Relaxed structures: HfRh4Zn2Si

In HfRh4Zn2Si, one Si atom in 4 was replaced by Al, As or Sb. All runs used one cell of 32 atoms, in which the atoms and the lattice relaxed.

Al substituting for Si in HfRh4Zn2Si (P4/mmm), 1 in 4, relaxed in r2SCAN:
{"group": "I4/mmm", "cell": {"a": 8.445, "c": 12.535}, "sites": [["Al", "2b", 0, 0, 0.5], ["Hf", "8f", 0.25, 0.25, 0.25], ["Rh", "16n", 0, 0.2482, 0.1148], ["Rh", "16n", 0, 0.2565, 0.3835], ["Si", "2a", 0, 0, 0], ["Si", "4c", 0, 0.5, 0], ["Zn", "4d", 0, 0.5, 0.25], ["Zn", "4e", 0, 0, 0.2542], ["Zn", "8h", 0.2477, 0.2477, 0.5]]}

Al substituting for Si in HfRh4Zn2Si (P4/mmm), 1 in 4, relaxed in PBEsol:
{"group": "I4/mmm", "cell": {"a": 8.407, "c": 12.501}, "sites": [["Al", "2b", 0, 0, 0.5], ["Hf", "8f", 0.25, 0.25, 0.25], ["Rh", "16n", 0, 0.2483, 0.1148], ["Rh", "16n", 0, 0.2565, 0.3835], ["Si", "2a", 0, 0, 0], ["Si", "4c", 0, 0.5, 0], ["Zn", "4d", 0, 0.5, 0.25], ["Zn", "4e", 0, 0, 0.2539], ["Zn", "8h", 0.2477, 0.2477, 0.5]]}

Al substituting for Si in HfRh4Zn2Si (P4/mmm), 1 in 4, relaxed in HSE06:
{"group": "I4/mmm", "cell": {"a": 8.454, "c": 12.495}, "sites": [["Al", "2a", 0, 0, 0], ["Hf", "8f", 0.25, 0.25, 0.25], ["Rh", "16n", 0, 0.2482, 0.385], ["Rh", "16n", 0, 0.2568, 0.1165], ["Si", "2b", 0, 0, 0.5], ["Si", "4c", 0, 0.5, 0], ["Zn", "4d", 0, 0.5, 0.25], ["Zn", "4e", 0, 0, 0.2459], ["Zn", "8h", 0.2478, 0.2478, 0]]}

As substituting for Si in HfRh4Zn2Si (P4/mmm), 1 in 4, relaxed in r2SCAN:
{"group": "I4/mmm", "cell": {"a": 8.338, "c": 12.917}, "sites": [["As", "2b", 0, 0, 0.5], ["Hf", "8f", 0.25, 0.25, 0.25], ["Rh", "16n", 0, 0.2497, 0.1143], ["Rh", "16n", 0, 0.2517, 0.3857], ["Si", "2a", 0, 0, 0], ["Si", "4c", 0, 0.5, 0], ["Zn", "4d", 0, 0.5, 0.25], ["Zn", "4e", 0, 0, 0.2482], ["Zn", "8h", 0.2476, 0.2476, 0]]}

As substituting for Si in HfRh4Zn2Si (P4/mmm), 1 in 4, relaxed in PBEsol:
{"group": "I4/mmm", "cell": {"a": 8.298, "c": 12.878}, "sites": [["As", "2b", 0, 0, 0.5], ["Hf", "8f", 0.25, 0.25, 0.25], ["Rh", "16n", 0, 0.2496, 0.1143], ["Rh", "16n", 0, 0.2517, 0.3857], ["Si", "2a", 0, 0, 0], ["Si", "4c", 0, 0.5, 0], ["Zn", "4d", 0, 0.5, 0.25], ["Zn", "4e", 0, 0, 0.2488], ["Zn", "8h", 0.2479, 0.2479, 0]]}

As substituting for Si in HfRh4Zn2Si (P4/mmm), 1 in 4, relaxed in HSE06:
{"group": "I4/mmm", "cell": {"a": 8.34, "c": 12.881}, "sites": [["As", "2b", 0, 0, 0.5], ["Hf", "8f", 0.25, 0.25, 0.25], ["Rh", "16n", 0, 0.2499, 0.1143], ["Rh", "16n", 0, 0.251, 0.3857], ["Si", "2a", 0, 0, 0], ["Si", "4c", 0, 0.5, 0], ["Zn", "4d", 0, 0.5, 0.25], ["Zn", "4e", 0, 0, 0.2481], ["Zn", "8h", 0.2478, 0.2478, 0]]}

Sb substituting for Si in HfRh4Zn2Si (P4/mmm), 1 in 4, relaxed in r2SCAN:
{"group": "I4/mmm", "cell": {"a": 8.402, "c": 12.884}, "sites": [["Hf", "8f", 0.25, 0.25, 0.25], ["Rh", "16n", 0, 0.2488, 0.1146], ["Rh", "16n", 0, 0.2583, 0.3835], ["Sb", "2b", 0, 0, 0.5], ["Si", "2a", 0, 0, 0], ["Si", "4c", 0, 0.5, 0], ["Zn", "4d", 0, 0.5, 0.25], ["Zn", "4e", 0, 0, 0.2482], ["Zn", "8h", 0.2478, 0.2478, 0]]}

Sb substituting for Si in HfRh4Zn2Si (P4/mmm), 1 in 4, relaxed in PBEsol:
{"group": "I4/mmm", "cell": {"a": 8.361, "c": 12.854}, "sites": [["Hf", "8f", 0.25, 0.25, 0.25], ["Rh", "16n", 0, 0.2488, 0.1147], ["Rh", "16n", 0, 0.2583, 0.3835], ["Sb", "2b", 0, 0, 0.5], ["Si", "2a", 0, 0, 0], ["Si", "4c", 0, 0.5, 0], ["Zn", "4d", 0, 0.5, 0.25], ["Zn", "4e", 0, 0, 0.2486], ["Zn", "8h", 0.248, 0.248, 0]]}

Sb substituting for Si in HfRh4Zn2Si (P4/mmm), 1 in 4, relaxed in HSE06:
{"group": "I4/mmm", "cell": {"a": 8.403, "c": 12.857}, "sites": [["Hf", "8f", 0.25, 0.25, 0.25], ["Rh", "16n", 0, 0.249, 0.1146], ["Rh", "16n", 0, 0.2576, 0.3835], ["Sb", "2b", 0, 0, 0.5], ["Si", "2a", 0, 0, 0], ["Si", "4c", 0, 0.5, 0], ["Zn", "4d", 0, 0.5, 0.25], ["Zn", "4e", 0, 0, 0.2481], ["Zn", "8h", 0.2479, 0.2479, 0]]}
